LaScTa2O8 (P2)

This crystal was modelled from LaYTa2O8 (P2; itself made from YTaO4 by substitution) by replacing Y by Sc.

How was it computed?
VASP relaxed the cell in PBE, with PBE PAW potentials (O, Sc_sv, La, Ta_pv), a 520 eV cutoff, Gaussian smearing of 0.02 eV. That geometry also served for G0W0@PBE (VASP). A copy was also relaxed with the machine-learned potential MACE-MPA-0.

Computing times, on virtual CPUs of a shared server
Method | k-points | One run
PBE (VASP) | 5×4×5 | 5.6 min on 2 CPUs
r2SCAN (VASP) | 5×4×5 | 6.7 min on 6 CPUs
PBE0 (VASP) | 3×3×3 | 12 min on 16 CPUs
G0W0@PBE (VASP) | 2×2×2 | 23 min on 16 CPUs
MACE-MPA-0 | n/a | under 1 s on 1 CPU
One run is the wall time to compute the 12-atom cell from scratch, at fixed geometry with those k-points, plus any analysis of its bands, orbitals and charges, which differs between methods.

The G0W0@PBE gap is rough, as its k-mesh is coarse.

Where are the atoms?
{"space_group": "P2 (No. 3)", "abc_angstrom": [5.122, 5.8, 5.32], "angles": [90, 94.03, 90], "sites": [["O", "2e", 0.244, 0.1042, 0.3785], ["O", "2e", 0.7578, 0.8742, 0.164], ["O", "2e", 0.2642, 0.5983, 0.29], ["O", "2e", 0.6852, 0.4108, 0.2063], ["Sc", "1b", 0, 0.8069, 0.5], ["La", "1a", 0, 0.2156, 0], ["Ta", "1d", 0.5, 0.3216, 0.5], ["Ta", "1c", 0.5, 0.681, 0]]}

What does the calculation predict?
Property | Method and value
Band gap (eV) | PBE gives 3.93, G0W0@PBE gives 5.69
Formation energy (eV/atom) | PBE gives −3.188, MACE-MPA-0 gives −3.356
Volume per atom (Å³) | PBE gives 13.14, MACE-MPA-0 gives 13.17
Bulk modulus (GPa) | MACE-MPA-0 gives 137

In PBE the gap is indirect; the valence edge is mainly O p; the conduction edge is mainly Ta d and Sc d.

What is known of its stability?
At 0 K, local-orbital PBE in the program SIESTA finds no imaginary vibration at the zone centre.